Hexagonal ZrPdGe from first principles

This crystal was modelled from HfPdGe (P63mc) by replacing Hf by Zr.

Structure relaxed by r2SCAN in our DFT code. Relaxed separately: PBEsol (our DFT code).

Computing times, on virtual CPUs of a shared AMD EPYC server
Method | k-points | One run
r2SCAN (our DFT code) | 10×10×6 | 38 s on 1 CPU
PBEsol (our DFT code) | 10×10×6 | 28 s on 1 CPU
MVS (VASP) | 10×10×6 | not given
MS2 (GPAW) | 10×10×6 | not given
HSE06 (our DFT code) | 8×8×5 | 71 s on 4 CPUs
One run is the wall time to compute the 6-atom cell from scratch, at fixed geometry with those k-points, plus any analysis of its bands, orbitals and charges, which differs between methods.

The plasma energy is the unscreened one, from the bands' slopes on the Fermi surface, which was sampled on a fine grid of its own, and not on the k-mesh. It is not the plasmon's energy, which is shifted by transitions between bands. Among metals that have been measured, Drude fits to optical data mostly come within 10% of such values for simple and noble metals. They are up to about 40% lower for transition metals and their compounds, and lower still for strongly correlated ones. The mean over directions is a root mean square. The resistivity is only the part that phonons cause in a perfect, ordered crystal, by the Boltzmann equation with harmonic phonons and no thermal expansion. In tests, half of 74 compounds measured 1.1 to 2 times r2SCAN's value, or 1.2 to 2.1 times PBEsol's, in part from their defects. A quarter measured more, carbides often several times as much, and a few about a third less than was computed. The mean over directions is the inverse of the mean conductivity, and is near a polycrystal's value.

{"space_group": "P63mc (No. 186)", "abc_angstrom": [4.289, 4.289, 6.688], "angles": [90, 90, 120], "sites": [["Ge", "2b", 0.6667, 0.3333, 0.2768], ["Pd", "2b", 0.3333, 0.6667, 0.1768], ["Zr", "2a", 0, 0, 0.4992]]}

At 0 K, r2SCAN finds no imaginary vibration in a supercell of 192 atoms.

Formation energy (eV/atom): r2SCAN gives −0.876, PBEsol gives −0.887
Volume per atom (Å³): r2SCAN gives 17.76, PBEsol gives 17.28
Resistivity from phonons at 300 K (mean over directions), in μΩ cm: PBEsol gives 54.3
Drude plasma energy (mean over directions), in eV: r2SCAN gives 2.07, PBEsol gives 2.35

It has no band gap in r2SCAN. It has none in HSE06 either.